Relaxed structures: C3Si2

Biaxial strain was applied to C3Si2 in the (11-20) plane. Positive strain is tensile. The atoms and the rest of the lattice relaxed, so that the only stress is the imposed one.

C3Si2 (R3m), -1% biaxial strain in the (11-20) plane, relaxed in PBEsol (Quantum ESPRESSO):
{"group": "Cm", "cell": {"a": 5.128, "b": 3.002, "c": 12.499, "beta": 97.86}, "sites": [["C", "2a", 0.0512, 0.5, 0.6522], ["C", "2a", 0.0918, 0.5, 0.7802], ["C", "2a", 0.1476, 0, 0.4477], ["C", "2a", 0.2623, 0.5, 0.2829], ["C", "2a", 0.3039, 0.5, 0.406], ["C", "2a", 0.4944, 0.5, 0.9844], ["Si", "2a", 0.1987, 0, 0.5986], ["Si", "2a", 0.3467, 0, 0.037], ["Si", "2a", 0.4091, 0, 0.2272], ["Si", "2a", 0.4443, 0.5, 0.8337]]}

C3Si2 (R3m), -2% biaxial strain in the (11-20) plane, relaxed in PBEsol (Quantum ESPRESSO):
{"group": "Cm", "cell": {"a": 5.076, "b": 3.015, "c": 12.373, "beta": 97.86}, "sites": [["C", "2a", 0.0525, 0.5, 0.652], ["C", "2a", 0.0896, 0.5, 0.7806], ["C", "2a", 0.1464, 0, 0.4475], ["C", "2a", 0.2635, 0.5, 0.2824], ["C", "2a", 0.3057, 0.5, 0.406], ["C", "2a", 0.4937, 0.5, 0.9849], ["Si", "2a", 0.1986, 0, 0.5986], ["Si", "2a", 0.3476, 0, 0.0372], ["Si", "2a", 0.4089, 0, 0.2269], ["Si", "2a", 0.4435, 0.5, 0.8339]]}

C3Si2 (R3m), -3% biaxial strain in the (11-20) plane, relaxed in PBEsol (Quantum ESPRESSO):
{"group": "Cm", "cell": {"a": 5.025, "b": 3.03, "c": 12.247, "beta": 97.86}, "sites": [["C", "2a", 0.0558, 0.5, 0.6518], ["C", "2a", 0.0856, 0.5, 0.7809], ["C", "2a", 0.1458, 0, 0.4472], ["C", "2a", 0.2647, 0.5, 0.2819], ["C", "2a", 0.3077, 0.5, 0.4061], ["C", "2a", 0.4925, 0.5, 0.9855], ["Si", "2a", 0.2002, 0, 0.5986], ["Si", "2a", 0.3482, 0, 0.0374], ["Si", "2a", 0.4084, 0, 0.2265], ["Si", "2a", 0.4413, 0.5, 0.8341]]}

C3Si2 (R3m), -3% biaxial strain in the (11-20) plane, other dimensions held, relaxed in PBEsol (Quantum ESPRESSO):
{"group": "Cm", "cell": {"a": 5.025, "b": 2.991, "c": 12.247, "beta": 97.86}, "sites": [["C", "2a", 0.0541, 0.5, 0.652], ["C", "2a", 0.0882, 0.5, 0.7807], ["C", "2a", 0.1468, 0, 0.4471], ["C", "2a", 0.2634, 0.5, 0.2822], ["C", "2a", 0.3059, 0.5, 0.4063], ["C", "2a", 0.4933, 0.5, 0.9852], ["Si", "2a", 0.1996, 0, 0.5984], ["Si", "2a", 0.3477, 0, 0.0376], ["Si", "2a", 0.4083, 0, 0.2264], ["Si", "2a", 0.4428, 0.5, 0.8342]]}
